Relaxed structures: La3CuSiSe7

In La3CuSiSe7, one Se atom in 14 (site 2 of 3) was replaced by As, Br or Bi. All runs used one cell of 24 atoms, in which the atoms and the lattice relaxed.

La3CuSiSe7 (P63), relaxed in r2SCAN (VASP):
{"group": "P6_3", "cell": {"a": 10.771, "c": 6.13}, "sites": [["Cu", "2a", 0, 0, 0.0264], ["La", "6c", 0.1262, 0.7704, 0.5018], ["Se", "2b", "1/3", "2/3", 0.2803], ["Se", "6c", 0.0884, 0.8377, 0.017], ["Se", "6c", 0.1097, 0.5241, 0.7706], ["Si", "2b", "1/3", "2/3", 0.9134]]}

As substituting for Se (site 2 of 3) in La3CuSiSe7 (P63), 1 in 14, relaxed in r2SCAN (VASP):
24
Lattice="0.0036 -0.0304 6.1195 10.8031 -0.0021 0.0063 5.3998 9.3139 -0.0434" pbc="T T T"
Se 8.994 1.514 0.027
La 11.382 3.321 -0.003
La 7.997 7.157 -0.006
La 13.045 8.159 -0.021
Se 2.234 0.815 0.094
Se 4.995 6.984 0.097
Cu 0.009 0.002 0.16
Se 9.177 4.86 1.638
Se 10.454 8.274 1.63
Se 5.395 3.091 1.714
Se 12.792 5.467 1.67
Si 10.806 6.201 2.527
La 8.201 2.128 3.033
La 3.185 1.154 3.07
Se 11.218 2.301 3.132
La 4.83 5.985 3.087
Se 7.236 7.789 3.129
As 13.96 8.482 3.1
Cu 16.168 9.269 3.137
Se 5.75 0.999 4.704
Se 3.418 3.834 4.722
Se 7.035 4.415 4.717
Se 10.792 6.184 4.771
Si 5.395 3.076 5.588

As substituting for Se (site 2 of 3) in La3CuSiSe7 (P63), 1 in 14, relaxed in PBEsol (VASP):
24
Lattice="0.008 -0.0334 6.0236 10.6503 -0.0002 0.014 5.325 9.1836 -0.0441" pbc="T T T"
Se 8.842 1.499 0.015
La 11.207 3.28 0.004
La 7.892 7.069 -0.004
La 12.866 8.031 -0.023
Se 2.22 0.823 0.079
Se 4.931 6.864 0.079
Cu 0.008 0.003 0.161
Se 9.014 4.779 1.62
Se 12.651 5.373 1.646
Se 10.312 8.198 1.606
Se 5.321 3.042 1.743
Si 10.66 6.117 2.504
La 3.133 1.151 3.027
La 8.084 2.088 2.985
La 4.785 5.895 3.033
As 13.736 8.334 3.034
Se 11.054 2.294 3.072
Se 7.158 7.674 3.067
Cu 15.941 9.142 3.08
Se 5.676 0.942 4.626
Se 6.975 4.366 4.645
Se 3.342 3.804 4.652
Se 10.646 6.098 4.757
Si 5.323 3.028 5.514

Br substituting for Se (site 2 of 3) in La3CuSiSe7 (P63), 1 in 14, relaxed in r2SCAN (VASP):
24
Lattice="-0.003 -0.0106 6.1223 10.7688 -0.0336 -0.0052 5.3553 9.3618 -0.0187" pbc="T T T"
La 11.313 3.291 0.023
Se 4.903 7.023 0.05
La 7.927 7.215 0.006
La 12.896 8.132 -0.01
Se 2.212 0.82 0.084
Se 8.92 1.458 0.084
Cu 16.113 9.321 0.097
Se 9.087 4.898 1.645
Se 5.375 3.077 1.722
Se 12.733 5.48 1.668
Se 10.423 8.32 1.683
Si 10.741 6.214 2.539
La 4.877 5.894 3.036
La 3.148 1.159 3.073
La 8.16 2.249 3.057
Se 11.147 2.342 3.142
Se 7.169 7.799 3.12
Br 13.919 8.515 3.119
Cu 0.129 0.053 3.227
Se 5.725 0.996 4.692
Se 3.402 3.85 4.716
Se 7.028 4.445 4.748
Se 10.741 6.208 4.795
Si 5.375 3.082 5.583

Br substituting for Se (site 2 of 3) in La3CuSiSe7 (P63), 1 in 14, relaxed in PBEsol (VASP):
24
Lattice="-0.0016 -0.0074 6.0268 10.618 -0.0256 -0.0028 5.2869 9.2273 -0.0126" pbc="T T T"
La 11.134 3.259 0.023
Se 4.855 6.899 0.039
La 7.839 7.128 0.007
La 12.731 8.004 -0.007
Se 2.197 0.834 0.067
Se 8.771 1.446 0.068
Cu 15.897 9.196 0.091
Se 8.918 4.814 1.623
Se 12.593 5.382 1.644
Se 10.288 8.244 1.663
Se 5.3 3.032 1.75
Si 10.593 6.124 2.511
La 3.096 1.167 3.023
La 8.037 2.192 3.017
La 4.833 5.825 2.995
Se 10.986 2.342 3.08
Se 7.106 7.694 3.063
Br 13.725 8.377 3.061
Cu 0.111 0.051 3.176
Se 5.637 0.945 4.623
Se 3.325 3.828 4.643
Se 6.976 4.401 4.678
Se 10.591 6.12 4.776
Si 5.303 3.046 5.508

Bi substituting for Se (site 2 of 3) in La3CuSiSe7 (P63), 1 in 14, relaxed in r2SCAN (VASP):
24
Lattice="0.0062 -0.0379 6.1886 10.8188 -0.0158 0.0109 5.3956 9.3966 -0.0525" pbc="T T T"
Se 8.998 1.494 0.028
La 11.383 3.305 -0.007
La 7.97 7.242 -0.014
La 12.987 8.196 -0.009
Se 2.233 0.821 0.12
Se 4.971 7.054 0.123
Cu 5.395 9.394 0.156
Se 9.171 4.912 1.611
Se 10.421 8.308 1.649
Se 5.405 3.091 1.713
Se 12.775 5.472 1.666
Si 10.799 6.225 2.545
La 8.244 2.281 3.045
La 3.204 1.154 3.121
La 4.931 5.937 3.099
Bi 13.871 8.507 3.118
Cu 0.106 0.021 3.206
Se 11.26 2.346 3.17
Se 7.26 7.842 3.185
Se 5.783 1.04 4.737
Se 3.431 3.858 4.767
Se 7.053 4.45 4.812
Se 10.763 6.194 4.797
Si 5.397 3.095 5.646

Bi substituting for Se (site 2 of 3) in La3CuSiSe7 (P63), 1 in 14, relaxed in PBEsol (VASP):
24
Lattice="0.0098 -0.0412 6.0959 10.6577 -0.0185 0.0171 5.3127 9.2588 -0.0545" pbc="T T T"
Se 8.838 1.471 0.012
La 7.852 7.145 -0.009
La 12.785 8.058 -0.021
Se 2.22 0.826 0.096
Se 4.891 6.929 0.1
Cu 5.313 9.256 0.117
Se 9.009 4.828 1.589
Se 12.629 5.372 1.648
Se 10.267 8.225 1.628
Se 5.325 3.033 1.742
Si 10.649 6.136 2.528
La 8.122 2.234 3.007
La 3.149 1.146 3.073
Se 11.09 2.33 3.106
La 4.876 5.843 3.056
Se 7.174 7.72 3.121
Bi 13.629 8.351 3.055
Cu 0.098 0.016 3.17
Se 5.709 0.984 4.655
Se 3.347 3.825 4.697
Se 6.987 4.397 4.75
Se 10.601 6.095 4.788
Si 5.316 3.044 5.576
La 11.21 3.218 6.089
